Orthorhombic KFeHf2O6 from first principles

KFeHf2O6 was modelled from KLaHf2O6 (Pmm2; itself made from BaTiO3 by substitution) by replacing La by Fe.

VASP relaxed the cell in PBEsol, with PBE PAW potentials (O, K_sv, Fe, Hf_pv), a 520 eV cutoff, Gaussian smearing of 0.1 eV. A copy was also relaxed with the machine-learned potential PET-OMat-S.

Computing times, on virtual CPUs of a shared server
Method | k-points | One run
PBEsol (VASP) | 8×4×8 | 3.4 min on 8 CPUs
PET-OMat-S | n/a | under 1 s on 1 CPU
One run is the wall time to compute the 10-atom cell from scratch, at fixed geometry with those k-points, plus any analysis of its bands, orbitals and charges, which differs between methods.

An atom moved by 1.6 Å as the cell relaxed, so its bonds may not be those that it was built with. PBEsol often misses the gap of magnetic compounds like this one. The density of states is a broadened average over interpolated bands, and can be 20% or more from the value at the Fermi level itself. The spins were started parallel, and another order may lie lower.

Property | PBEsol | PET-OMat-S
Formation energy (eV/atom) | −2.607 | n/a
Spin moment per atom (μB) | 0.37 | n/a
Volume per atom (Å³) | 13.97 | 14.52
Bulk modulus (GPa) | n/a | 142
Density of states at E_F (states/eV per atom) | 0.31 | n/a

It has no band gap in PBEsol, and the states at the Fermi level are mainly Fe d and O p.

At 0 K, PET-OMat-S finds it unstable, with imaginary vibration in a supercell of 40 atoms (down to 193i cm⁻¹).

The crystal is orthorhombic (Pmmm). Its primitive cell in POSCAR format:
KFeHf2O6
1.0
4.014 0 0
0 8.6219 0
0 0 4.037
O K Fe Hf
6 1 1 2
Direct
0.5 0.7901 0.978
0 0 0.978
0 0.7289 0.478
0.5 0.2099 0.978
0 0.5 0.978
0 0.2711 0.478
0.5 0.5 0.478
0.5 0 0.978
0 0.7327 0.978
0 0.2673 0.978